Y2HfIn3 (P4/mmm)

This crystal was derived from Sc2HfIn3 (P4/mmm) by replacing Sc by Y.

r2SCAN: meta-GGA DFT, gave the structure
HSE06: hybrid DFT, relaxed for itself

Computing times, on virtual CPUs of a shared Intel Xeon server
Method | k-points | One run
r2SCAN | 12×12×3 | 2 min on 1 CPU
r2SCAN+SOC | 12×12×3 | 3.5 min on 2 CPUs
HSE06 | 10×10×3 | 2 min on 6 CPUs
One run is the wall time to compute the 6-atom cell from scratch, at fixed geometry with those k-points, plus any analysis of its bands, orbitals and charges, which differs between methods.

The plasma energy is the unscreened one, from the bands' slopes on the Fermi surface, which was sampled on a fine grid of its own, and not on the k-mesh. It is not the plasmon's energy, which is shifted by transitions between bands. Among metals that have been measured, Drude fits to optical data mostly come within 10% of such values for simple and noble metals. They are up to about 40% lower for transition metals and their compounds, and lower still for strongly correlated ones. The mean over directions is a root mean square. Spin-orbit coupling can matter with Hf: in tests on metals with 5d elements, it lowered the plasma energy by 5% typically and 17% at most. The resistivity is only the part that phonons cause in a perfect, ordered crystal, by the Boltzmann equation with harmonic phonons and no thermal expansion. In tests, half of 74 compounds measured 1.1 to 2 times r2SCAN's value, or 1.2 to 2.1 times PBEsol's, in part from their defects. A quarter measured more, carbides often several times as much, and a few about a third less than was computed. Spin-orbit coupling is left out, and can matter with Hf: in tests with Ta, W, Re, Ir and Pt, leaving it out put the resistivity 4 to 36% low. The mean over directions is the inverse of the mean conductivity, and is near a polycrystal's value. HSE06 tends to make a metal's bands too wide and its moments too large, so a GGA is often nearer to measurement.

The crystal is tetragonal, P4/mmm (No. 123), with a = 3.324 Å, c = 13.227 Å. Its sites are Y 2g (0, 0, 0.3282); In 1d (1/2, 1/2, 1/2), 2h (1/2, 1/2, 0.1552); Hf 1a (0, 0, 0).

Property | r2SCAN | HSE06
Formation energy (eV/atom) | −0.453 | −0.429
Volume per atom (Å³) | 24.35 | 24.39
Resistivity from phonons at 300 K (mean over directions), in μΩ cm | 31.9 | n/a
Drude plasma energy (mean over directions), in eV | 4.09 | n/a

It has no band gap in r2SCAN, and the states at the Fermi level are mainly Y d and Hf d. It has none in HSE06 either.

At 0 K, r2SCAN finds no imaginary vibration in a supercell of 192 atoms.